Relaxed structures: InVO4

In InVO4, one In atom in 4 was replaced by Zn or Pb. All runs used one cell of 24 atoms, in which the atoms and the lattice relaxed.

Zn substituting for In in InVO4 (P2/c), 1 in 4, spin-polarized, relaxed in r2SCAN:
24
Lattice="-4.4808 0 -4.9359 4.8722 0 -4.883 4.6765 -5.6656 0.0264" pbc="T T T"
V 2.681 -3.863 -8.578
In 0.332 -1.078 -8.507
O 3.822 -4.904 -7.816
O 3.633 -2.244 -7.591
O 1.619 -3.37 -7.139
O 1.472 -0.718 -6.76
Zn 4.921 -4.458 -6.11
V 2.629 -1.811 -6.148
O -0.983 -0.718 -5.514
O 3.737 -0.716 -5.383
O -1.13 -3.37 -5.135
O 3.529 -3.444 -5.136
O 1.555 -2.328 -4.672
O 6.21 -2.244 -4.63
O 1.335 -4.995 -4.352
O 6.02 -4.904 -4.404
In 0.157 -1.078 -3.766
V 2.485 -3.883 -3.669
O 3.635 -4.995 -2.986
O 3.415 -2.328 -2.665
O 1.441 -3.444 -2.201
O 1.233 -0.716 -1.955
In 4.725 -4.57 -1.201
V 2.341 -1.811 -1.19

Zn substituting for In in InVO4 (P2/c), 1 in 4, spin-polarized, relaxed in PBEsol:
24
Lattice="-4.4849 0 -4.9271 4.8657 0 -4.8644 4.6753 -5.658 0.0314" pbc="T T T"
V 2.671 -3.855 -8.552
In 0.333 -1.074 -8.477
O 3.819 -4.896 -7.796
O 3.613 -2.248 -7.577
O 1.618 -3.36 -7.106
O 1.462 -0.711 -6.724
Zn 4.913 -4.462 -6.088
V 2.619 -1.818 -6.116
O -0.986 -0.711 -5.516
O 3.738 -0.721 -5.366
O -1.142 -3.36 -5.134
O 3.519 -3.435 -5.134
O 1.549 -2.328 -4.645
O 6.213 -2.248 -4.6
O 6.008 -4.896 -4.38
O 1.329 -4.983 -4.334
In 0.143 -1.074 -3.762
V 2.48 -3.863 -3.656
O 3.631 -4.983 -2.979
O 3.412 -2.328 -2.667
O 1.441 -3.435 -2.178
O 1.222 -0.721 -1.946
In 4.723 -4.568 -1.193
V 2.342 -1.818 -1.196

Pb substituting for In in InVO4 (P2/c), 1 in 4, relaxed in r2SCAN:
24
Lattice="-4.5586 0 -4.9746 5.0208 0 -4.9796 4.7897 -5.6541 -0.0025" pbc="T T T"
In 0.386 -1.151 -8.777
V 2.799 -3.827 -8.711
O 3.943 -5.005 -8.095
O 3.79 -2.34 -7.662
O 1.755 -3.393 -7.221
O 1.544 -0.738 -7.002
Pb 5.079 -4.432 -6.224
V 2.638 -1.799 -6.227
O 3.825 -0.695 -5.576
O -0.966 -0.738 -5.441
O -1.177 -3.393 -5.221
O 3.614 -3.304 -5.12
O 6.367 -2.34 -4.786
O 1.585 -2.246 -4.791
O 6.214 -5.005 -4.353
O 1.414 -4.943 -4.44
V 2.568 -3.86 -3.734
In 0.192 -1.151 -3.665
O 3.722 -4.943 -3.028
O 3.552 -2.246 -2.677
O 1.523 -3.304 -2.348
O 1.312 -0.695 -1.892
In 4.847 -4.5 -1.247
V 2.498 -1.799 -1.241

Pb substituting for In in InVO4 (P2/c), 1 in 4, relaxed in PBEsol:
24
Lattice="-4.5594 0 -4.9646 5.0186 0 -4.9666 4.789 -5.6513 -0.001" pbc="T T T"
In 0.385 -1.151 -8.762
V 2.796 -3.822 -8.69
O 3.94 -5.006 -8.086
O 3.784 -2.348 -7.647
O 1.759 -3.386 -7.197
O 1.536 -0.741 -6.982
Pb 5.076 -4.436 -6.208
V 2.637 -1.803 -6.21
O 3.825 -0.692 -5.572
O -0.962 -0.741 -5.432
O -1.185 -3.386 -5.217
O 3.604 -3.292 -5.115
O 1.589 -2.25 -4.767
O 6.368 -2.348 -4.769
O 1.409 -4.937 -4.422
O 6.212 -5.006 -4.33
V 2.567 -3.847 -3.725
In 0.189 -1.151 -3.652
O 3.724 -4.937 -3.027
O 3.544 -2.25 -2.682
O 1.529 -3.292 -2.334
O 1.308 -0.692 -1.877
In 4.846 -4.496 -1.242
V 2.497 -1.803 -1.239
